Relaxed structures: SbSeCl

In SbSeCl, one Sb atom in 8 was replaced by Ge, Sn or Pb. All runs used one cell of 24 atoms, in which the atoms and the lattice relaxed.

SbSeCl (R-3m), relaxed in r2SCAN+D3(BJ):
{"group": "R-3m", "cell": {"a": 3.995, "c": 36.678}, "sites": [["Cl", "6c", 0, 0, 0.205], ["Sb", "6c", 0, 0, 0.0824], ["Se", "6c", 0, 0, 0.3736]]}

SbSeCl (R-3m), relaxed in rVV10:
{"group": "R-3m", "cell": {"a": 4.075, "c": 35.955}, "sites": [["Cl", "6c", 0, 0, 0.204], ["Sb", "6c", 0, 0, 0.0822], ["Se", "6c", 0, 0, 0.3716]]}

Ge substituting for Sb in SbSeCl (R-3m), 1 in 8, spin-polarized, relaxed in r2SCAN+D3(BJ):
{"group": "R3m", "cell": {"a": 7.962, "c": 36.452}, "sites": [["Cl", "3a", 0, 0, 0.2063], ["Cl", "3a", 0, 0, 0.7946], ["Cl", "9b", 0.008, 0.504, 0.2038], ["Cl", "9b", 0.0541, 0.527, 0.7935], ["Ge", "3a", 0, 0, 0.0865], ["Sb", "3a", 0, 0, 0.9173], ["Sb", "9b", 0.1678, 0.3357, 0.2511], ["Sb", "9b", 0.1688, 0.3377, 0.4148], ["Se", "3a", 0, 0, 0.3719], ["Se", "3a", 0, 0, 0.6275], ["Se", "9b", 0.0019, 0.5009, 0.3754], ["Se", "9b", 0.0044, 0.5022, 0.6267]]}

Ge substituting for Sb in SbSeCl (R-3m), 1 in 8, spin-polarized, relaxed in rVV10:
{"group": "R3m", "cell": {"a": 8.104, "c": 35.717}, "sites": [["Cl", "3a", 0, 0, 0.2051], ["Cl", "3a", 0, 0, 0.7968], ["Cl", "9b", 0.0043, 0.5021, 0.203], ["Cl", "9b", 0.0392, 0.5196, 0.7942], ["Ge", "3a", 0, 0, 0.0815], ["Sb", "3a", 0, 0, 0.9173], ["Sb", "9b", 0.1674, 0.3349, 0.2517], ["Sb", "9b", 0.1682, 0.3363, 0.4156], ["Se", "3a", 0, 0, 0.3714], ["Se", "3a", 0, 0, 0.63], ["Se", "9b", 0.0025, 0.5013, 0.3726], ["Se", "9b", 0.0025, 0.5013, 0.6288]]}

Sn substituting for Sb in SbSeCl (R-3m), 1 in 8, spin-polarized, relaxed in r2SCAN+D3(BJ):
{"group": "R3m", "cell": {"a": 8.014, "c": 36.571}, "sites": [["Cl", "3a", 0, 0, 0.2061], ["Cl", "3a", 0, 0, 0.7948], ["Cl", "9b", 0.0078, 0.5039, 0.2046], ["Cl", "9b", 0.0377, 0.5189, 0.7948], ["Sb", "3a", 0, 0, 0.9178], ["Sb", "9b", 0.1677, 0.3354, 0.2507], ["Sb", "9b", 0.1691, 0.3381, 0.4152], ["Se", "3a", 0, 0, 0.373], ["Se", "3a", 0, 0, 0.6264], ["Se", "9b", 0.0039, 0.502, 0.6263], ["Se", "9b", 0.0139, 0.507, 0.3743], ["Sn", "3a", 0, 0, 0.0841]]}

Sn substituting for Sb in SbSeCl (R-3m), 1 in 8, spin-polarized, relaxed in rVV10:
{"group": "R3m", "cell": {"a": 8.169, "c": 35.819}, "sites": [["Cl", "3a", 0, 0, 0.2052], ["Cl", "3a", 0, 0, 0.7966], ["Cl", "9b", 0.0036, 0.5018, 0.2035], ["Cl", "9b", 0.0307, 0.5153, 0.7955], ["Sb", "3a", 0, 0, 0.9177], ["Sb", "9b", 0.1673, 0.3346, 0.2511], ["Sb", "9b", 0.1686, 0.3372, 0.4157], ["Se", "3a", 0, 0, 0.3719], ["Se", "3a", 0, 0, 0.6285], ["Se", "9b", 0.0021, 0.501, 0.6284], ["Se", "9b", 0.0148, 0.5074, 0.372], ["Sn", "3a", 0, 0, 0.0817]]}

Pb substituting for Sb in SbSeCl (R-3m), 1 in 8, relaxed in r2SCAN+D3(BJ):
{"group": "R3m", "cell": {"a": 8.026, "c": 36.349}, "sites": [["Cl", "3a", 0, 0, 0.2062], ["Cl", "3a", 0, 0, 0.792], ["Cl", "9b", 0.1779, 0.3558, 0.1305], ["Cl", "9b", 0.1832, 0.3664, 0.5379], ["Pb", "3a", 0, 0, 0.0916], ["Sb", "3a", 0, 0, 0.9142], ["Sb", "9b", 0.0056, 0.5028, 0.9197], ["Sb", "9b", 0.1689, 0.3377, 0.4119], ["Se", "3a", 0, 0, 0.3702], ["Se", "3a", 0, 0, 0.6281], ["Se", "9b", 0.0062, 0.5031, 0.372], ["Se", "9b", 0.1721, 0.3442, 0.9606]]}

Pb substituting for Sb in SbSeCl (R-3m), 1 in 8, relaxed in rVV10:
{"group": "R3m", "cell": {"a": 8.166, "c": 35.79}, "sites": [["Cl", "3a", 0, 0, 0.2056], ["Cl", "3a", 0, 0, 0.7966], ["Cl", "9b", 0.0102, 0.5051, 0.7956], ["Cl", "9b", 0.0246, 0.5123, 0.2022], ["Pb", "3a", 0, 0, 0.909], ["Sb", "3a", 0, 0, 0.0818], ["Sb", "9b", 0.004, 0.502, 0.9211], ["Sb", "9b", 0.1671, 0.3343, 0.4153], ["Se", "3a", 0, 0, 0.3718], ["Se", "3a", 0, 0, 0.6309], ["Se", "9b", 0.0037, 0.5019, 0.3712], ["Se", "9b", 0.1689, 0.3378, 0.9627]]}
